Relaxed structures: Cs2SnF6

In Cs2SnF6, every Cs atom was replaced by K, Rb or Tl. Each began in the structure of Cs2SnF6, and the atoms and the lattice relaxed within its symmetry.

K2SnF6 (P-3m1), relaxed in PBEsol (VASP):
{"group": "P-3m1", "cell": {"a": 5.883, "c": 4.632}, "sites": [["F", "6i", 0.1637, 0.3275, 0.7668], ["K", "2d", "1/3", "2/3", 0.3013], ["Sn", "1a", 0, 0, 0]]}

Rb2SnF6 (P-3m1), relaxed in PBEsol (VASP):
{"group": "P-3m1", "cell": {"a": 6.046, "c": 4.793}, "sites": [["F", "6i", 0.1591, 0.3181, 0.7726], ["Rb", "2d", "1/3", "2/3", 0.299], ["Sn", "1a", 0, 0, 0]]}

Tl2SnF6 (P-3m1), relaxed in PBEsol (VASP):
{"group": "P-3m1", "cell": {"a": 6.01, "c": 4.794}, "sites": [["F", "6i", 0.1596, 0.3192, 0.7706], ["Sn", "1a", 0, 0, 0], ["Tl", "2d", "1/3", "2/3", 0.3085]]}

Rb2SnF6 (P-3m1), held on the lattice of Cs2SnF6, relaxed in PBEsol (VASP):
{"group": "P-3m1", "cell": {"a": 6.286, "c": 4.998}, "sites": [["F", "6i", 0.1534, 0.3068, 0.7806], ["Rb", "2d", "1/3", "2/3", 0.2992], ["Sn", "1a", 0, 0, 0]]}
